Ta3VO10 (P-4)

The starting structure is that of NbVO5 (P4/n), with Nb replaced by Ta and half of the V replaced by Ta in one ordered arrangement.

How was it computed?
The geometry is from PBEsol (VASP, 520 eV cutoff) under symmetry constraints. Single-point runs followed with mBJ (VASP). Values from the machine-learned potential PET-MAD-S 1.6 follow a separate relaxation.

Computing times, on virtual CPUs of a shared server
Method | k-points | One run
PBEsol (VASP) | 4×4×7 | 2.1 min on 2 CPUs
mBJ (VASP) | 4×4×7 | 7.8 min on 6 CPUs
PET-MAD-S 1.6 | n/a | under 1 s on 1 CPU
One run is the wall time to compute the 14-atom cell from scratch, at fixed geometry with those k-points, plus any analysis of its bands, orbitals and charges, which differs between methods.

The relaxed crystal lies within 0.1 Å of the higher symmetry P-4m2. In a test of crystals so near a higher symmetry, about one in twenty had stopped over 1 meV per atom short of its minimum.

Where are the atoms?
The crystal is tetragonal (P-4). Its primitive cell in extended XYZ format, in Å:
14
Lattice="0 -6.9423 0 6.9423 0 0 0 0 3.9598" pbc="T T T"
O 1.958 -3.503 0.935
O 3.439 -1.958 3.024
O 3.471 0 1.021
O 3.503 -4.984 3.024
O 4.984 -3.439 0.935
O 5.481 -0.025 2.897
O 6.918 -5.481 1.063
O 0 -3.471 2.939
O 0.025 -1.461 1.063
O 1.461 -6.918 2.897
V 0 0 1.98
Ta 3.471 -3.471 1.98
Ta 3.471 0 3.134
Ta 0 -3.471 0.826

V has 4 O at 1.73 Å.

What is known of its stability?
At 0 K, PET-MAD-S 1.6 finds no imaginary vibration in a supercell of 28 atoms.

What does the calculation predict?
Band gap (eV): PBEsol gives 2.06, mBJ gives 2.87
Formation energy (eV/atom): PBEsol gives −2.730
Volume per atom (Å³): PBEsol gives 13.63, PET-MAD-S 1.6 gives 13.33
Bulk modulus (GPa): PET-MAD-S 1.6 gives 59
Harmonic-mean electron mass (m_e): PBEsol gives 0.638

In PBEsol the gap is indirect; the valence edge is mainly O p; the conduction edge is mainly V d and Ta d.